Relaxed structures: Cs2Ag2TiTe4

In Cs2Ag2TiTe4, a fraction x of the Cs atoms was replaced by K. Every composition used one cell of 18 atoms with 4 of these sites, and the atoms and the lattice relaxed.

Cs2Ag2TiTe4 (P42/mcm), relaxed in r2SCAN (VASP):
{"group": "P4_2/mcm", "cell": {"a": 6.553, "c": 15.301}, "sites": [["Ag", "4e", 0, 0.5, 0.25], ["Cs", "4i", 0.2372, 0.2372, 0], ["Te", "8o", 0.2707, 0.2707, 0.3527], ["Ti", "2d", 0.5, 0.5, 0.25]]}

Cs3KAg4Ti2Te8 (Amm2), relaxed in PBEsol (Quantum ESPRESSO):
{"group": "Amm2", "cell": {"a": 14.864, "b": 9.041, "c": 9.013}, "sites": [["Ag", "8f", 0.2471, 0.2497, 0.2506], ["Cs", "2a", 0, 0, 0.2348], ["Cs", "4e", 0.5, 0.2394, 0.0021], ["K", "2a", 0, 0, 0.7425], ["Te", "4c", 0.3529, 0, 0.735], ["Te", "4c", 0.3532, 0, 0.2694], ["Te", "8f", 0.1401, 0.2327, 0.5009], ["Ti", "4c", 0.2464, 0, 0.5019]]}

CsKAg2TiTe4 (Pma2), relaxed in PBEsol (Quantum ESPRESSO):
{"group": "Pma2", "cell": {"a": 14.72, "b": 6.361, "c": 6.359}, "sites": [["Ag", "2a", 0, 0, 0.4997], ["Ag", "2b", 0, 0.5, 0.9983], ["Cs", "2c", 0.25, 0.2335, 0.7624], ["K", "2c", 0.25, 0.7402, 0.2551], ["Te", "4d", 0.1078, 0.2654, 0.2638], ["Te", "4d", 0.1082, 0.7319, 0.7303], ["Ti", "2b", 0, 0.5, 0.4964]]}

CsK3Ag4Ti2Te8 (Amm2), relaxed in PBEsol (Quantum ESPRESSO):
{"group": "Amm2", "cell": {"a": 14.575, "b": 8.936, "c": 8.935}, "sites": [["Ag", "8f", 0.2537, 0.2496, 0.2504], ["Cs", "2a", 0, 0, 0.2361], ["K", "2a", 0, 0, 0.7431], ["K", "4e", 0.5, 0.2484, 0.0023], ["Te", "4c", 0.3636, 0, 0.7369], ["Te", "4c", 0.3641, 0, 0.2673], ["Te", "8f", 0.1441, 0.2334, 0.5007], ["Ti", "4c", 0.2543, 0, 0.5018]]}

K2Ag2TiTe4 (P42/mcm), relaxed in PBEsol (Quantum ESPRESSO):
{"group": "P4_2/mcm", "cell": {"a": 6.28, "c": 14.421}, "sites": [["Ag", "4e", 0, 0.5, 0.25], ["K", "4i", 0.2482, 0.2482, 0], ["Te", "8o", 0.265, 0.265, 0.3618], ["Ti", "2d", 0.5, 0.5, 0.25]]}
